Relaxed structures: Rb2KCoH6

Films of Rb2KCoH6 with (110) faces were cut to different thicknesses. Each has the bulk's composition, and bare surfaces. Indices refer to the conventional cell of the ordered crystal (Fm-3m). The in-plane lattice was held at the bulk's, and all atoms relaxed.

Rb2KCoH6 (Fm-3m), relaxed in PBEsol:
{"group": "Fm-3m", "cell": {"a": 8.292}, "sites": [["Co", "4b", 0, 0, 0.5], ["H", "24e", 0, 0, 0.3125], ["K", "4a", 0, 0, 0], ["Rb", "8c", 0.25, 0.25, 0.25]]}

The (110) surface of Rb2KCoH6 (Fm-3m), 5.9 Å film, relaxed in HSE06:
20
Lattice="5.9384 0 0 0 8.3981 0 0 0 18.1313" pbc="T T F"
H 1.934 0 6.811
H 4.004 0 6.811
K 2.969 4.199 7.343
Rb 0 1.812 7.626
Rb 0 6.586 7.626
Co 2.969 0 7.933
H 2.969 1.58 7.851
H 2.969 6.818 7.851
H 1.82 0 9.069
H 4.118 0 9.069
H 1.149 4.199 9.062
H 4.789 4.199 9.062
Co 0 4.199 10.198
H 0 2.619 10.281
H 0 5.779 10.281
Rb 2.969 2.387 10.505
Rb 2.969 6.011 10.505
K 0 0 10.788
H 1.035 4.199 11.321
H 4.904 4.199 11.321

The (110) surface of Rb2KCoH6 (Fm-3m), 5.9 Å film, relaxed in PBEsol:
20
Lattice="5.8634 0 0 0 8.2921 0 0 0 18.1313" pbc="T T F"
H 1.941 0 6.818
H 3.923 0 6.818
K 2.932 4.146 7.372
Rb 0 1.796 7.623
Rb 0 6.496 7.623
H 2.932 1.558 7.867
H 2.932 6.734 7.867
Co 2.932 0 7.967
H 1.769 0 9.05
H 4.094 0 9.05
H 1.162 4.146 9.081
H 4.701 4.146 9.081
Co 0 4.146 10.165
H 0 2.588 10.265
H 0 5.704 10.265
Rb 2.932 2.35 10.508
Rb 2.932 5.942 10.508
K 0 0 10.759
H 0.991 4.146 11.313
H 4.872 4.146 11.313

The (110) surface of Rb2KCoH6 (Fm-3m), 5.9 Å film, relaxed in r2SCAN:
20
Lattice="5.9114 0 0 0 8.36 0 0 0 18.1313" pbc="T T F"
H 1.931 0 6.802
H 3.98 0 6.802
K 2.956 4.18 7.36
Rb 0 1.814 7.613
Rb 0 6.546 7.613
Co 2.956 0 7.929
H 2.956 1.571 7.853
H 2.956 6.789 7.853
H 1.806 0 9.045
H 4.105 0 9.045
H 1.15 4.18 9.087
H 4.762 4.18 9.087
Co 0 4.18 10.202
H 0 2.609 10.278
H 0 5.751 10.278
Rb 2.956 2.366 10.518
Rb 2.956 5.994 10.518
K 0 0 10.771
H 1.025 4.18 11.33
H 4.887 4.18 11.33

The (110) surface of Rb2KCoH6 (Fm-3m), 8.8 Å film, relaxed in HSE06:
30
Lattice="5.9384 0 0 0 8.3981 0 0 0 21.0632" pbc="T T F"
H 1.92 0 6.531
H 4.018 0 6.531
Rb 0 1.808 7.456
Rb 0 6.591 7.456
H 2.969 1.59 7.608
H 2.969 6.808 7.608
Co 2.969 0 7.65
K 2.969 4.199 7.693
H 1.814 0 8.754
H 4.124 0 8.754
H 1.1 4.199 9.403
H 4.838 4.199 9.403
K 0 0 10.532
Rb 2.969 2.043 10.532
H 0 2.631 10.532
Co 0 4.199 10.532
H 0 5.767 10.532
Rb 2.969 6.355 10.532
H 1.1 4.199 11.66
H 4.838 4.199 11.66
H 1.814 0 12.31
H 4.124 0 12.31
Co 2.969 0 13.413
K 2.969 4.199 13.371
H 2.969 1.59 13.455
H 2.969 6.808 13.455
Rb 0 1.808 13.607
Rb 0 6.591 13.607
H 1.92 0 14.532
H 4.018 0 14.532

The (110) surface of Rb2KCoH6 (Fm-3m), 8.8 Å film, relaxed in PBEsol:
30
Lattice="5.8634 0 0 0 8.2921 0 0 0 21.0632" pbc="T T F"
H 1.92 0 6.552
H 3.944 0 6.552
Rb 0 1.797 7.486
Rb 0 6.495 7.486
H 2.932 1.566 7.627
H 2.932 6.726 7.627
Co 2.932 0 7.691
K 2.932 4.146 7.744
H 1.783 0 8.772
H 4.081 0 8.772
H 1.092 4.146 9.423
H 4.771 4.146 9.423
K 0 0 10.532
Rb 2.932 2.012 10.532
H 0 2.593 10.532
Co 0 4.146 10.532
H 0 5.699 10.532
Rb 2.932 6.28 10.532
H 1.092 4.146 11.64
H 4.771 4.146 11.64
H 1.783 0 12.291
H 4.081 0 12.291
K 2.932 4.146 13.319
Co 2.932 0 13.372
H 2.932 1.566 13.436
H 2.932 6.726 13.436
Rb 0 1.797 13.578
Rb 0 6.495 13.578
H 1.92 0 14.512
H 3.944 0 14.512

The (110) surface of Rb2KCoH6 (Fm-3m), 8.8 Å film, relaxed in r2SCAN:
30
Lattice="5.9114 0 0 0 8.36 0 0 0 21.0632" pbc="T T F"
H 1.914 0 6.543
H 3.997 0 6.543
Rb 0 1.817 7.479
Rb 0 6.543 7.479
H 2.956 1.578 7.622
H 2.956 6.782 7.622
Co 2.956 0 7.664
K 2.956 4.18 7.7
H 1.809 0 8.76
H 4.103 0 8.76
H 1.097 4.18 9.413
H 4.815 4.18 9.413
K 0 0 10.532
Rb 2.956 2.038 10.532
H 0 2.62 10.532
Co 0 4.18 10.532
H 0 5.74 10.532
Rb 2.956 6.322 10.532
H 1.097 4.18 11.65
H 4.815 4.18 11.65
H 1.809 0 12.303
H 4.103 0 12.303
Co 2.956 0 13.399
H 2.956 1.578 13.441
K 2.956 4.18 13.364
H 2.956 6.782 13.441
Rb 0 1.817 13.585
Rb 0 6.543 13.585
H 1.914 0 14.521
H 3.997 0 14.521

The (110) surface of Rb2KCoH6 (Fm-3m), 11.7 Å film, relaxed in HSE06:
40
Lattice="5.9384 0 0 0 8.3981 0 0 0 23.9951" pbc="T T F"
H 1.927 0 6.607
H 4.012 0 6.607
Rb 0 1.806 7.519
K 2.969 4.199 7.538
Rb 0 6.592 7.519
Co 2.969 0 7.727
H 2.969 1.586 7.675
H 2.969 6.813 7.675
H 1.808 0 8.84
H 4.13 0 8.84
H 1.104 4.199 9.226
H 4.834 4.199 9.226
H 0 2.628 10.372
Co 0 4.199 10.352
H 0 5.77 10.372
Rb 2.969 2.073 10.504
Rb 2.969 6.325 10.504
K 0 0 10.681
H 1.103 4.199 11.464
H 4.835 4.199 11.464
H 1.866 0 12.531
H 4.072 0 12.531
K 2.969 4.199 13.314
Rb 0 2.126 13.491
Rb 0 6.272 13.491
Co 2.969 0 13.643
H 2.969 1.571 13.623
H 2.969 6.827 13.623
H 1.865 0 14.769
H 4.074 0 14.769
H 1.161 4.199 15.155
H 4.778 4.199 15.155
H 0 2.613 16.321
Co 0 4.199 16.268
H 0 5.785 16.321
K 0 0 16.457
Rb 2.969 2.393 16.476
Rb 2.969 6.005 16.476
H 1.042 4.199 17.389
H 4.896 4.199 17.389

The (110) surface of Rb2KCoH6 (Fm-3m), 11.7 Å film, relaxed in PBEsol:
40
Lattice="5.8634 0 0 0 8.2921 0 0 0 23.9951" pbc="T T F"
H 1.925 0 6.651
H 3.938 0 6.651
Rb 0 1.794 7.564
K 2.932 4.146 7.608
Rb 0 6.498 7.564
H 2.932 1.563 7.719
H 2.932 6.729 7.719
Co 2.932 0 7.791
H 1.775 0 8.876
H 4.089 0 8.876
H 1.101 4.146 9.267
H 4.763 4.146 9.267
H 0 2.591 10.389
Co 0 4.146 10.369
H 0 5.701 10.389
Rb 2.932 2.045 10.533
Rb 2.932 6.247 10.533
K 0 0 10.695
H 1.085 4.146 11.476
H 4.778 4.146 11.476
H 1.846 0 12.519
H 4.017 0 12.519
K 2.932 4.146 13.3
Rb 0 2.101 13.462
Rb 0 6.191 13.462
Co 2.932 0 13.626
H 2.932 1.555 13.606
H 2.932 6.737 13.606
H 1.831 0 14.728
H 4.032 0 14.728
H 1.157 4.146 15.119
H 4.706 4.146 15.119
Co 0 4.146 16.204
H 0 2.583 16.276
H 0 5.709 16.276
K 0 0 16.387
Rb 2.932 2.352 16.431
Rb 2.932 5.94 16.431
H 1.006 4.146 17.344
H 4.857 4.146 17.344

The (110) surface of Rb2KCoH6 (Fm-3m), 11.7 Å film, relaxed in r2SCAN:
40
Lattice="5.9114 0 0 0 8.36 0 0 0 23.9951" pbc="T T F"
H 1.92 0 6.621
H 3.991 0 6.621
Rb 0 1.812 7.534
Rb 0 6.548 7.534
K 2.956 4.18 7.561
Co 2.956 0 7.744
H 2.956 1.575 7.694
H 2.956 6.785 7.694
H 1.801 0 8.846
H 4.11 0 8.846
H 1.103 4.18 9.252
H 4.808 4.18 9.252
H 0 2.617 10.384
Co 0 4.18 10.366
H 0 5.743 10.384
Rb 2.956 2.065 10.526
Rb 2.956 6.295 10.526
K 0 0 10.68
H 1.095 4.18 11.475
H 4.817 4.18 11.475
H 1.861 0 12.52
H 4.05 0 12.52
K 2.956 4.18 13.315
Rb 0 2.115 13.469
Rb 0 6.245 13.469
Co 2.956 0 13.629
H 2.956 1.563 13.611
H 2.956 6.797 13.611
H 1.853 0 14.743
H 4.059 0 14.743
H 1.154 4.18 15.149
H 4.757 4.18 15.149
H 0 2.605 16.301
Co 0 4.18 16.251
H 0 5.755 16.301
K 0 0 16.434
Rb 2.956 2.368 16.461
Rb 2.956 5.992 16.461
H 1.035 4.18 17.374
H 4.876 4.18 17.374
